Relaxed structures: CdZnO2

In CdZnO2, one O atom in 18 (next to 1 Cd and 3 Zn) was replaced by N or S. All runs used one cell of 36 atoms, in which the atoms and the lattice relaxed.

S substituting for O (next to 1 Cd and 3 Zn) in CdZnO2 (P3m1), 1 in 18, relaxed in PBEsol (VASP):
{"group": "R3m", "cell": {"a": 10.254, "c": 16.956}, "sites": [["Cd", "3a", 0, 0, 0.1481], ["Cd", "3a", 0, 0, 0.5005], ["Cd", "3a", 0, 0, 0.8378], ["Cd", "18c", 0.0032, 0.3362, 0.8383], ["O", "3a", 0, 0, 0.6331], ["O", "3a", 0, 0, 0.9687], ["O", "9b", 0.1015, 0.5507, 0.7783], ["O", "9b", 0.106, 0.553, 0.1198], ["O", "9b", 0.1109, 0.2219, 0.7843], ["O", "18c", 0.0021, 0.3397, 0.3011], ["S", "3a", 0, 0, 0.2937], ["Zn", "9b", 0.0872, 0.5436, 0.0057], ["Zn", "9b", 0.1069, 0.5535, 0.6642], ["Zn", "9b", 0.1098, 0.2196, 0.6689]]}
